Relaxed structures: ZnSnSb2

In ZnSnSb2, one Sn atom in 10 was replaced by Al or Ge. All runs used one cell of 40 atoms, in which the atoms and the lattice relaxed.

ZnSnSb2 (I-42d), relaxed in HSE12 (VASP):
{"group": "I-42d", "cell": {"a": 6.293, "c": 12.638}, "sites": [["Sb", "8d", 0.2277, 0.25, 0.125], ["Sn", "4b", 0, 0, 0.5], ["Zn", "4a", 0, 0, 0]]}

Al substituting for Sn in ZnSnSb2 (I-42d), 1 in 10, relaxed in r2SCAN (our DFT code):
{"group": "I-4", "cell": {"a": 14.06, "c": 12.607}, "sites": [["Al", "2a", 0, 0, 0], ["Sb", "8g", 0.0391, 0.3548, 0.875], ["Sb", "8g", 0.0427, 0.8471, 0.1181], ["Sb", "8g", 0.0556, 0.8609, 0.6262], ["Sb", "8g", 0.0613, 0.3442, 0.3746], ["Sb", "8g", 0.2395, 0.7548, 0.8745], ["Sn", "2c", 0, 0.5, 0.25], ["Sn", "8g", 0.0998, 0.7001, 0.5001], ["Sn", "8g", 0.1006, 0.1975, 0.7522], ["Zn", "2b", 0, 0, 0.5], ["Zn", "2d", 0, 0.5, 0.75], ["Zn", "8g", 0.097, 0.1998, 0.2468], ["Zn", "8g", 0.0993, 0.7023, 0.0022]]}

Al substituting for Sn in ZnSnSb2 (I-42d), 1 in 10, relaxed in PBEsol (our DFT code):
{"group": "I-4", "cell": {"a": 13.976, "c": 12.539}, "sites": [["Al", "2a", 0, 0, 0], ["Sb", "8g", 0.0382, 0.3551, 0.875], ["Sb", "8g", 0.0424, 0.8464, 0.1179], ["Sb", "8g", 0.0562, 0.8617, 0.6262], ["Sb", "8g", 0.062, 0.3438, 0.3748], ["Sb", "8g", 0.2386, 0.7552, 0.8744], ["Sn", "2c", 0, 0.5, 0.25], ["Sn", "8g", 0.1, 0.7002, 0.5001], ["Sn", "8g", 0.1005, 0.1975, 0.7521], ["Zn", "2b", 0, 0, 0.5], ["Zn", "2d", 0, 0.5, 0.75], ["Zn", "8g", 0.0969, 0.2, 0.2468], ["Zn", "8g", 0.0994, 0.7021, 0.0022]]}

Ge substituting for Sn in ZnSnSb2 (I-42d), 1 in 10, relaxed in r2SCAN (our DFT code):
{"group": "I-4", "cell": {"a": 14.06, "c": 12.631}, "sites": [["Ge", "2a", 0, 0, 0], ["Sb", "8g", 0.0387, 0.3555, 0.8758], ["Sb", "8g", 0.0425, 0.847, 0.1178], ["Sb", "8g", 0.0555, 0.8605, 0.6253], ["Sb", "8g", 0.0621, 0.3439, 0.3731], ["Sb", "8g", 0.2417, 0.754, 0.8738], ["Sn", "2c", 0, 0.5, 0.25], ["Sn", "8g", 0.0984, 0.6996, 0.4997], ["Sn", "8g", 0.0987, 0.1984, 0.7528], ["Zn", "2b", 0, 0, 0.5], ["Zn", "2d", 0, 0.5, 0.75], ["Zn", "8g", 0.0993, 0.1984, 0.2469], ["Zn", "8g", 0.101, 0.702, 0.0001]]}

Ge substituting for Sn in ZnSnSb2 (I-42d), 1 in 10, relaxed in PBEsol (our DFT code):
{"group": "I-4", "cell": {"a": 13.978, "c": 12.601}, "sites": [["Ge", "2a", 0, 0, 0], ["Sb", "8g", 0.0377, 0.3558, 0.8759], ["Sb", "8g", 0.0423, 0.8462, 0.1177], ["Sb", "8g", 0.056, 0.8613, 0.6253], ["Sb", "8g", 0.0629, 0.3434, 0.3731], ["Sb", "8g", 0.2409, 0.7545, 0.8738], ["Sn", "2c", 0, 0.5, 0.25], ["Sn", "8g", 0.0985, 0.6995, 0.4997], ["Sn", "8g", 0.0987, 0.1984, 0.7527], ["Zn", "2b", 0, 0, 0.5], ["Zn", "2d", 0, 0.5, 0.75], ["Zn", "8g", 0.0989, 0.1984, 0.2467], ["Zn", "8g", 0.1012, 0.702, 0.0004]]}

Ge substituting for Sn in ZnSnSb2 (I-42d), 1 in 10, relaxed in HSE06 (VASP):
{"group": "I-4", "cell": {"a": 14.068, "c": 12.629}, "sites": [["Ge", "2a", 0, 0, 0], ["Sb", "8g", 0.0399, 0.3549, 0.8758], ["Sb", "8g", 0.0431, 0.848, 0.1178], ["Sb", "8g", 0.0549, 0.8594, 0.6254], ["Sb", "8g", 0.0609, 0.3445, 0.3732], ["Sb", "8g", 0.2429, 0.7535, 0.8737], ["Sn", "2c", 0, 0.5, 0.25], ["Sn", "8g", 0.0985, 0.6997, 0.4997], ["Sn", "8g", 0.0987, 0.1984, 0.7528], ["Zn", "2b", 0, 0, 0.5], ["Zn", "2d", 0, 0.5, 0.75], ["Zn", "8g", 0.0992, 0.1985, 0.2469], ["Zn", "8g", 0.101, 0.702, 0.0001]]}

Ge substituting for Sn in ZnSnSb2 (I-42d), 1 in 10, relaxed in HSE12 (VASP):
{"group": "I-4", "cell": {"a": 14.026, "c": 12.593}, "sites": [["Ge", "2a", 0, 0, 0], ["Sb", "8g", 0.0402, 0.3548, 0.8758], ["Sb", "8g", 0.0433, 0.8483, 0.1179], ["Sb", "8g", 0.0548, 0.8591, 0.6254], ["Sb", "8g", 0.0606, 0.3446, 0.3732], ["Sb", "8g", 0.2432, 0.7534, 0.8737], ["Sn", "2c", 0, 0.5, 0.25], ["Sn", "8g", 0.0985, 0.6997, 0.4997], ["Sn", "8g", 0.0987, 0.1984, 0.7528], ["Zn", "2b", 0, 0, 0.5], ["Zn", "2d", 0, 0.5, 0.75], ["Zn", "8g", 0.0992, 0.1985, 0.2469], ["Zn", "8g", 0.101, 0.702, 0.0001]]}
